Relaxed structures: Mg3ZnAl

Films of Mg3ZnAl with (110) faces were cut to different thicknesses. Each has the bulk's composition, and bare surfaces. Indices refer to the conventional cell of the ordered crystal (C2/m). The in-plane lattice was held at the bulk's, and all atoms relaxed.

Mg3ZnAl (C2/m), relaxed in r2SCAN+D3(BJ):
{"group": "C2/m", "cell": {"a": 10.341, "b": 4.506, "c": 8.354, "beta": 93.99}, "sites": [["Al", "4i", 0.0847, 0.5, 0.1279], ["Mg", "4i", 0.0853, 0, 0.3461], ["Mg", "4i", 0.1083, 0.5, 0.6486], ["Mg", "4i", 0.1377, 0, 0.9248], ["Zn", "4i", 0.2495, 0.5, 0.382]]}

The (110) surface of Mg3ZnAl (C2/m), 4.2 Å film, relaxed in r2SCAN:
10
Lattice="8.4401 0.0532 0 -0.3831 5.6711 0 0 0 16.4827" pbc="T T F"
Mg 2.123 2.763 6.931
Mg 4.264 5.489 7.015
Mg 7.486 1.406 7.051
Zn 4.865 2.674 7.433
Al 0.88 5.336 8.195
Al 6.782 4.227 8.287
Zn 3.18 1.219 9.05
Mg 0.56 2.487 9.432
Mg 3.399 4.075 9.467
Mg 5.922 1.13 9.552

The (110) surface of Mg3ZnAl (C2/m), 4.2 Å film, relaxed in PBEsol:
10
Lattice="8.3478 0.0006 0 -0.4143 5.6786 0 0 0 16.4827" pbc="T T F"
Mg 2.065 2.771 6.918
Mg 7.395 1.368 7.024
Mg 4.138 5.456 6.98
Zn 4.799 2.625 7.447
Al 0.856 5.326 8.128
Al 6.663 4.199 8.355
Zn 3.134 1.221 9.036
Mg 0.538 2.478 9.458
Mg 3.381 4.069 9.503
Mg 5.868 1.075 9.564

The (110) surface of Mg3ZnAl (C2/m), 4.2 Å film, relaxed in r2SCAN+D3(BJ):
10
Lattice="8.3577 0.0421 0 -0.3865 5.6244 0 0 0 16.4827" pbc="T T F"
Mg 2.114 2.696 6.921
Mg 7.401 1.378 7.038
Mg 4.14 5.448 6.99
Zn 4.829 2.645 7.371
Al 0.893 5.287 8.109
Al 6.683 4.188 8.374
Zn 3.133 1.205 9.112
Mg 0.56 2.472 9.444
Mg 3.436 4.026 9.492
Mg 5.848 1.155 9.561

The (110) surface of Mg3ZnAl (C2/m), 8.4 Å film, relaxed in r2SCAN:
20
Lattice="8.4401 0.0532 0 -0.3831 5.6711 0 0 0 20.6596" pbc="T T F"
Mg 3.046 0.869 6.183
Mg 7.229 1.39 7.358
Zn 4.694 2.645 7.478
Mg 1.82 3.333 7.455
Al 7.107 4.147 7.951
Al 1.225 0.252 8.282
Mg 4.429 5.397 8.325
Zn 3.075 1.735 9.561
Mg 0.244 2.441 10.044
Mg 5.404 3.09 10.159
Mg 2.246 4.642 10.501
Mg 7.406 5.291 10.616
Zn 4.959 0.326 11.099
Mg 3.222 2.336 12.335
Al 6.808 1.809 12.378
Al 0.543 3.586 12.709
Mg 5.831 4.399 13.205
Zn 2.956 5.087 13.182
Mg 0.804 0.672 13.301
Mg 4.988 1.192 14.477

The (110) surface of Mg3ZnAl (C2/m), 8.4 Å film, relaxed in PBEsol:
20
Lattice="8.3478 0.0006 0 -0.4143 5.6786 0 0 0 20.6596" pbc="T T F"
Mg 3.049 0.863 6.138
Mg 7.129 1.362 7.338
Mg 1.766 3.33 7.421
Zn 4.623 2.656 7.489
Al 7.012 4.12 7.947
Al 1.219 0.258 8.25
Mg 4.339 5.394 8.359
Zn 3.017 1.749 9.541
Mg 0.223 2.429 10.046
Mg 5.354 3.028 10.163
Mg 2.165 4.663 10.497
Mg 7.296 5.263 10.614
Zn 4.916 0.264 11.119
Mg 3.18 2.297 12.301
Al 6.714 1.756 12.41
Al 0.507 3.571 12.712
Mg 5.753 4.361 13.239
Zn 2.896 5.036 13.17
Mg 0.804 0.651 13.322
Mg 4.884 1.15 14.522

The (110) surface of Mg3ZnAl (C2/m), 8.4 Å film, relaxed in r2SCAN+D3(BJ):
20
Lattice="8.3577 0.0421 0 -0.3865 5.6244 0 0 0 20.6596" pbc="T T F"
Mg 3.03 0.848 6.147
Mg 7.161 1.367 7.335
Mg 1.789 3.285 7.445
Zn 4.644 2.62 7.473
Al 7.035 4.104 7.953
Al 1.229 0.249 8.278
Mg 4.359 5.354 8.333
Zn 3.038 1.726 9.566
Mg 0.23 2.419 10.043
Mg 5.35 3.06 10.154
Mg 2.216 4.598 10.506
Mg 7.336 5.24 10.617
Zn 4.915 0.308 11.093
Mg 3.207 2.305 12.327
Al 6.724 1.785 12.381
Al 0.532 3.554 12.706
Mg 5.777 4.374 13.214
Zn 2.922 5.038 13.187
Mg 0.792 0.667 13.324
Mg 4.922 1.186 14.513

The (110) surface of Mg3ZnAl (C2/m), 12.5 Å film, relaxed in r2SCAN:
30
Lattice="8.4401 0.0532 0 -0.3831 5.6711 0 0 0 24.8365" pbc="T T F"
Mg 3.034 0.876 6.358
Mg 7.535 1.454 7.314
Zn 4.867 2.693 7.366
Mg 2.125 3.507 7.38
Al 7.216 4.245 7.758
Mg 4.628 5.519 8.416
Al 1.442 0.185 8.625
Zn 3.24 1.806 9.543
Mg 0.341 2.825 9.796
Mg 5.72 2.945 10.004
Mg 7.21 5.628 10.356
Mg 2.794 4.315 10.693
Zn 4.81 0.749 11.379
Mg 1.808 1.28 11.893
Al 7.174 1.9 12.352
Al 0.465 4.001 12.484
Mg 5.831 4.621 12.944
Zn 2.829 5.152 13.457
Mg 4.845 1.586 14.143
Mg 0.429 0.273 14.481
Mg 1.919 2.956 14.832
Mg 7.298 3.076 15.041
Zn 4.399 4.095 15.294
Al 6.58 0.045 16.211
Mg 3.011 0.382 16.421
Al 0.423 1.656 17.078
Mg 5.514 2.394 17.457
Zn 2.772 3.208 17.47
Mg 0.104 4.447 17.522
Mg 4.605 5.025 18.478

The (110) surface of Mg3ZnAl (C2/m), 12.5 Å film, relaxed in PBEsol:
30
Lattice="8.3478 0.0006 0 -0.4143 5.6786 0 0 0 24.8365" pbc="T T F"
Mg 2.853 0.856 6.43
Mg 7.573 1.362 7.291
Mg 2.067 3.533 7.293
Zn 4.827 2.607 7.403
Al 7.133 4.163 7.763
Mg 4.53 5.448 8.372
Al 1.46 0.051 8.811
Zn 3.235 1.795 9.467
Mg 0.392 2.808 9.779
Mg 5.71 2.887 10.023
Mg 7.024 5.606 10.357
Mg 2.87 4.178 10.805
Zn 4.749 0.73 11.357
Mg 1.827 1.238 11.864
Al 7.115 1.835 12.404
Al 0.404 4.024 12.433
Mg 5.691 4.621 12.972
Zn 2.77 5.129 13.48
Mg 4.649 1.681 14.031
Mg 0.495 0.253 14.479
Mg 1.809 2.972 14.814
Mg 7.127 3.05 15.058
Zn 4.283 4.064 15.37
Al 6.473 0.129 16.025
Mg 2.989 0.411 16.465
Al 0.386 1.696 17.073
Zn 2.692 3.252 17.434
Mg 5.452 2.326 17.543
Mg -0.054 4.497 17.546
Mg 4.666 5.002 18.407

The (110) surface of Mg3ZnAl (C2/m), 12.5 Å film, relaxed in r2SCAN+D3(BJ):
30
Lattice="8.3577 0.0421 0 -0.3865 5.6244 0 0 0 24.8365" pbc="T T F"
Mg 3.028 0.839 6.335
Mg 7.468 1.427 7.313
Zn 4.816 2.659 7.391
Mg 2.074 3.435 7.384
Al 7.15 4.199 7.774
Mg 4.566 5.464 8.439
Al 1.446 0.182 8.614
Zn 3.207 1.797 9.562
Mg 0.34 2.792 9.811
Mg 5.667 2.921 10.02
Mg 7.15 5.572 10.359
Mg 2.761 4.281 10.709
Zn 4.769 0.739 11.383
Mg 1.801 1.284 11.91
Al 7.11 1.862 12.355
Al 0.446 3.98 12.481
Mg 5.756 4.558 12.926
Zn 2.788 5.103 13.453
Mg 4.796 1.561 14.128
Mg 0.407 0.27 14.477
Mg 1.89 2.921 14.817
Mg 7.217 3.05 15.025
Zn 4.349 4.046 15.275
Al 6.498 0.035 16.223
Mg 2.991 0.378 16.398
Al 0.407 1.644 17.063
Zn 2.741 3.184 17.446
Mg 5.483 2.407 17.453
Mg 0.089 4.415 17.524
Mg 4.528 5.003 18.501

The (110) surface of Mg3ZnAl (C2/m), 16.7 Å film, relaxed in r2SCAN:
40
Lattice="8.4401 0.0532 0 -0.3831 5.6711 0 0 0 29.0134" pbc="T T F"
Mg 2.721 1.059 6.453
Mg 7.529 1.647 7.332
Zn 4.731 2.794 7.306
Mg 2.029 3.746 7.395
Al 7.177 4.447 7.767
Mg 4.563 5.66 8.213
Al 1.29 0.293 8.839
Zn 3.187 1.901 9.51
Mg 0.284 3.051 9.811
Mg 5.66 2.999 9.874
Mg 7.343 0.07 10.48
Mg 2.902 4.465 10.685
Zn 4.602 1.15 11.661
Mg 1.652 1.299 11.722
Al 7.084 2.249 12.258
Al 0.644 4.115 12.511
Mg 5.336 4.422 12.84
Zn 2.777 5.46 13.521
Mg 0.029 0.592 14.138
Mg 5.25 1.43 14.521
Mg 2.377 2.64 14.493
Mg 7.598 3.477 14.875
Zn 4.467 4.281 15.493
Mg 1.909 5.319 16.174
Al 6.601 5.625 16.502
Al 0.544 1.82 16.756
Mg 5.975 2.771 17.291
Zn 3.026 2.919 17.353
Mg 4.342 5.276 18.329
Mg 0.284 4 18.534
Mg 1.967 1.071 19.14
Mg 7.343 1.019 19.202
Zn 4.441 2.169 19.504
Al 6.337 3.777 20.174
Mg 2.682 4.081 20.801
Al 0.068 5.294 21.247
Mg 5.598 0.324 21.619
Zn 2.896 1.275 21.708
Mg 0.099 2.422 21.681
Mg 4.906 3.011 22.561

The (110) surface of Mg3ZnAl (C2/m), 16.7 Å film, relaxed in PBEsol:
40
Lattice="8.3478 0.0006 0 -0.4143 5.6786 0 0 0 29.0134" pbc="T T F"
Mg 2.535 1.037 6.453
Mg 7.437 1.568 7.279
Zn 4.621 2.738 7.301
Mg 1.92 3.745 7.337
Al 7.019 4.368 7.738
Mg 4.413 5.612 8.107
Al 1.215 0.22 8.893
Zn 3.099 1.863 9.479
Mg 0.232 3.019 9.779
Mg 5.548 2.917 9.871
Mg 7.139 0.002 10.459
Mg 2.85 4.442 10.677
Zn 4.465 1.181 11.743
Mg 1.577 1.3 11.71
Al 6.95 2.148 12.28
Al 0.526 4.132 12.448
Mg 5.175 4.338 12.826
Zn 2.65 5.454 13.509
Mg 0.043 0.588 14.159
Mg 2.36 2.682 14.408
Mg 5.159 1.344 14.606
Mg 7.475 3.438 14.854
Zn 4.454 4.25 15.504
Mg 1.93 5.367 16.188
Al 6.579 5.573 16.565
Al 0.569 1.877 16.733
Mg 5.941 2.726 17.304
Zn 3.054 2.845 17.27
Mg 4.255 5.262 18.337
Mg 0.379 4.024 18.555
Mg 1.971 1.108 19.143
Mg 7.286 1.007 19.234
Zn 4.42 2.163 19.535
Al 6.303 3.805 20.121
Mg 2.691 4.093 20.907
Al 0.085 5.336 21.276
Mg 5.599 0.281 21.677
Zn 2.898 1.288 21.713
Mg 0.082 2.457 21.735
Mg 4.984 2.988 22.561

The (110) surface of Mg3ZnAl (C2/m), 16.7 Å film, relaxed in r2SCAN+D3(BJ):
40
Lattice="8.3577 0.0421 0 -0.3865 5.6244 0 0 0 29.0134" pbc="T T F"
Mg 2.708 1.033 6.458
Mg 7.479 1.62 7.339
Zn 4.703 2.769 7.331
Mg 2.001 3.691 7.418
Al 7.108 4.398 7.789
Mg 4.505 5.609 8.262
Al 1.303 0.284 8.861
Zn 3.16 1.901 9.539
Mg 0.291 3.023 9.832
Mg 5.615 2.97 9.898
Mg 7.283 0.061 10.487
Mg 2.885 4.42 10.735
Zn 4.545 1.165 11.696
Mg 1.629 1.283 11.736
Al 7.003 2.202 12.277
Al 0.613 4.082 12.514
Mg 5.308 4.407 12.848
Zn 2.74 5.406 13.535
Mg 0.032 0.587 14.145
Mg 5.191 1.412 14.545
Mg 2.357 2.614 14.468
Mg 7.516 3.439 14.869
Zn 4.421 4.244 15.478
Mg 1.853 5.244 16.166
Al 6.548 5.569 16.5
Al 0.545 1.824 16.736
Mg 5.918 2.743 17.278
Zn 3.003 2.861 17.317
Mg 4.277 5.23 18.278
Mg 0.265 3.965 18.526
Mg 1.932 1.056 19.116
Mg 7.257 1.003 19.182
Zn 4.387 2.125 19.474
Al 6.245 3.742 20.153
Mg 2.656 4.041 20.752
Al 0.053 5.252 21.225
Mg 5.547 0.335 21.596
Zn 2.844 1.258 21.682
Mg 0.068 2.406 21.674
Mg 4.84 2.993 22.555
